Computed properties of Ga4Te2SeS (Pm)

Ga4Te2SeS was derived from In4Te2SeS (Pm; itself made from InS by substitution) by replacing In by Ga.

We optimised the atoms and lattice with plane-wave PBE in GPAW, keeping the symmetry. We then ran the hybrid PBE0 (VASP) on the result. For comparison we relaxed it with the machine-learned potential MACE-MPA-0.

Computing times, on virtual CPUs of a shared server
Method | k-points | One run
PBE (GPAW) | 5×6×3 | 2.1 min on 2 CPUs
r2SCAN+D3(BJ) (VASP) | 5×6×3 | not given
PBE0 (VASP) | 3×4×2 | not given
MACE-MPA-0 | n/a | under 1 s on 1 CPU
One run is the wall time to compute the 8-atom cell from scratch, at fixed geometry with those k-points, plus any analysis of its bands, orbitals and charges, which differs between methods.

An atom moved by 0.9 Å as the cell relaxed, so its bonds may not be those that it was built with. The cell's proportions changed by 45% as it relaxed. The PBE0 k-mesh misses a band edge, which was reached by a step of 0.19 eV along the PBE bands. Spin-orbit coupling is left out of the properties listed below, though the crystal holds Te. The formation energy's elemental references include the S8 molecule.

data_Ga4Te2SeS
_symmetry_space_group_name_H-M 'Pm'
_symmetry_Int_Tables_number 6
_cell_length_a 6.209
_cell_length_b 4.022
_cell_length_c 9.43
_cell_angle_alpha 90
_cell_angle_beta 90.72
_cell_angle_gamma 90
loop_
_atom_site_label
_atom_site_fract_x
_atom_site_fract_y
_atom_site_fract_z
S1 0.2182 0 0.3065
Se1 0.7064 0.5 0.1865
Ga1 0.4113 0.5 0.3695
Ga2 0.5403 0.5 0.6213
Ga3 0.9298 0 0.1363
Ga4 0.0431 0 0.8816
Te1 0.3261 0.5 0.8644
Te2 0.8247 0 0.634

Method | Band gap (eV) | Formation energy (eV/atom) | Volume per atom (Å³) | Bulk modulus (GPa)
PBE | 0.81 | −0.396 | 29.44 | n/a
PBE0 | 2.16 | n/a | n/a | n/a
MACE-MPA-0 | n/a | −0.411 | 28.92 | 34

In PBE the gap is indirect; the conduction edge is mainly Ga s and Te p.

At 0 K, MACE-MPA-0 finds no imaginary vibration in a supercell of 64 atoms.